Tetragonal La2NiGa10 from first principles

The starting structure is Materials Project mp-1104497.

VASP relaxed the atoms and the lattice in PBE, with PBE PAW potentials (Ni_pv, Ga_d, La), a 520 eV cutoff, Gaussian smearing of 0.1 eV and 6×6×6 k-points along the computed cell's own vectors. The spins are collinear and spin–orbit coupling is left out, so no moment has an orbital part. An atom's moment is the part within a sphere round it, so the atoms' moments needn't add up to the cell's.

Computing times, on virtual CPUs of a shared Intel Xeon server
Method | k-points | Work | Runs | Total CPU time
PBE (VASP) | 6×6×6 | 1 cell of 13 atoms, relaxed | 7 | 12 h
A total includes any relaxation, mostly from another method's geometry, and further runs for band edges, spin states, other properties or references, whose cells and meshes can differ.

The PBE formation energy is against the pure elements, each relaxed by the same method, and has no fitted corrections. In a test on known compounds, such values lay typically 0.05 eV per atom from measured enthalpies, and over 0.18 in one case of ten. It doesn't show whether the crystal is stable against other compounds.

The crystal is tetragonal, I4/mmm (No. 139), with a = 4.380 Å, c = 26.426 Å. These and the sites are of the conventional cell, and the computed one has 13 atoms.

Element | Site | Position | Spin moment in PBE (μB)
Ni | 2b | 0, 0, 1/2 | 0.00
Ga | 4d | 0, 1/2, 1/4 | 0.00
Ga | 8g | 0, 1/2, 0.0484 | 0.00
Ga | 4e | 0, 0, 0.1032 | 0.00
Ga | 4e | 0, 0, 0.1962 | 0.00
La | 4e | 0, 0, 0.3572 | 0.00

Net spin moment of the 13-atom cell: PBE gives 0.00 μB
Formation energy: PBE gives −0.485 eV/atom
Volume: PBE gives 19.50 Å³ per atom

In PBE the state given has no atom with a moment of 0.1 μB or more, and no gap or one of under 0.1 eV. Its spins started with sizes of 1.5 μB on Ni. The crystal was first relaxed from a start with parallel spins, and two other patterns of signs were then tried at that geometry. Both ended with much the same moments as the first. An order that wasn't tried may lie lower. The relaxation kept the symmetry of the atoms and their starting spins. Any distortions of under 0.02 Å were then averaged out.